Relaxed structures: Ga3Al3As2N4

In Ga3Al3As2N4, every As atom was replaced by P, Sb or Bi. Each began in the structure of Ga3Al3As2N4, and the atoms and the lattice relaxed within its symmetry.

Ga3Al3P2N4 (Cm), relaxed in PBEsol (VASP):
{"group": "Cm", "cell": {"a": 5.814, "b": 10.167, "c": 5.445, "beta": 90.23}, "sites": [["Al", "2a", 0.0615, 0, 0.4439], ["Al", "4b", 0.4806, 0.192, 0.5205], ["Ga", "2a", 0.1142, 0.5, 0.9566], ["Ga", "4b", 0.1825, 0.1885, 0.021], ["N", "4b", 0.1777, 0.1751, 0.3853], ["N", "4b", 0.4879, 0.1758, 0.8714], ["P", "2a", 0.0068, 0, 0.873], ["P", "2a", 0.16, 0.5, 0.3802]]}

Ga3Al3P2N4 (Cm), held on the lattice of Ga3Al3As2N4, relaxed in PBEsol (VASP):
{"group": "Cm", "cell": {"a": 5.879, "b": 10.324, "c": 5.497, "beta": 90.27}, "sites": [["Al", "2a", 0.0608, 0, 0.4449], ["Al", "4b", 0.4806, 0.1918, 0.52], ["Ga", "2a", 0.1149, 0.5, 0.9571], ["Ga", "4b", 0.1827, 0.1883, 0.0201], ["N", "4b", 0.177, 0.1749, 0.3855], ["N", "4b", 0.4886, 0.1757, 0.8714], ["P", "2a", 0.0077, 0, 0.8736], ["P", "2a", 0.1591, 0.5, 0.3803]]}
